CdMg4S4Se (R3m)

This crystal was modelled from CdZn4S4Se (R3m; itself made from ZnS by substitution) by replacing Zn by Mg.

How was it computed?
The geometry is from r2SCAN (our DFT code, 500 eV cutoff) under symmetry constraints. Single-point runs followed with the hybrid HSE06 (VASP). Values from PBEsol (our DFT code) follow a separate relaxation.

Computing times, on virtual CPUs of a shared AMD EPYC server
Method | k-points | One run
r2SCAN (our DFT code) | 9×9×9 | 4.6 min on 1 CPU
PBEsol (our DFT code) | 9×9×9 | 2.2 min on 1 CPU
r2SCAN+rVV10 (VASP) | 9×9×9 | not given
HSE06 (VASP) | 5×5×5 | not given
One run is the wall time to compute the 10-atom cell from scratch, at fixed geometry with those k-points, plus any analysis of its bands, orbitals and charges, which differs between methods.

The formation energy's elemental references include the S8 molecule.

Where are the atoms?
The crystal is trigonal (R3m). Its primitive cell in fractional coordinates:
a, b, c = 4.072, 4.072, 16.793 Å; α, β, γ = 96.96°, 90°, 60°
S 0.9139 0.1722 0.2582
S 0.5162 0.9676 0.4514
S 0.785 0.43 0.6451
S 0.054 0.892 0.8379
Mg 0.2626 0.4747 0.2121
Mg 0.8647 0.2707 0.406
Mg 0.4671 0.0657 0.5986
Mg 0.7357 0.5286 0.7929
Se 0.3143 0.3715 0.0572
Cd 0.0031 0.9938 0.9906

Cd has 1 S at 2.54 and 3 Se at 2.60 Å.

What is known of its stability?
At 0 K, r2SCAN finds no imaginary vibration at the zone centre.

What does the calculation predict?
Band gap (eV): r2SCAN gives 2.24, HSE06 gives 2.64, PBEsol gives 1.62
Formation energy (eV/atom): r2SCAN gives −1.464, PBEsol gives −1.234
Volume per atom (Å³): r2SCAN gives 23.88, PBEsol gives 23.65
Harmonic-mean electron mass (m_e): r2SCAN gives 0.251, PBEsol gives 0.209
Harmonic-mean hole mass (m_e): r2SCAN gives 0.52, PBEsol gives 0.45

In r2SCAN the gap is direct; the valence edge is mainly Se p.